Relaxed structures: VO2

A uniaxial stress strained VO2 along [100]. Positive strain is tensile. The atoms and the rest of the lattice relaxed, so that the only stress is the imposed one.

VO2 (P42/mnm), +1% uniaxial strain along [100], spin-polarized, relaxed in PBEsol (Quantum ESPRESSO):
{"group": "Pnnm", "cell": {"a": 4.508, "b": 4.583, "c": 2.801}, "sites": [["O", "4g", 0.205, 0.8029, 0.5], ["V", "2a", 0, 0, 0]]}

VO2 (P42/mnm), +2% uniaxial strain along [100], spin-polarized, relaxed in PBEsol (Quantum ESPRESSO):
{"group": "Pnnm", "cell": {"a": 4.477, "b": 4.629, "c": 2.797}, "sites": [["O", "4g", 0.2086, 0.8064, 0.5], ["V", "2a", 0, 0, 0]]}

VO2 (P42/mnm), +3% uniaxial strain along [100], spin-polarized, relaxed in PBEsol (Quantum ESPRESSO):
{"group": "Pnnm", "cell": {"a": 4.446, "b": 4.674, "c": 2.793}, "sites": [["O", "4g", 0.212, 0.8095, 0.5], ["V", "2a", 0, 0, 0]]}

VO2 (P42/mnm), +3% uniaxial strain along [100], other dimensions held, spin-polarized, relaxed in PBEsol (Quantum ESPRESSO):
{"group": "Pnnm", "cell": {"a": 4.538, "b": 4.674, "c": 2.804}, "sites": [["O", "4g", 0.2051, 0.8052, 0.5], ["V", "2a", 0, 0, 0]]}
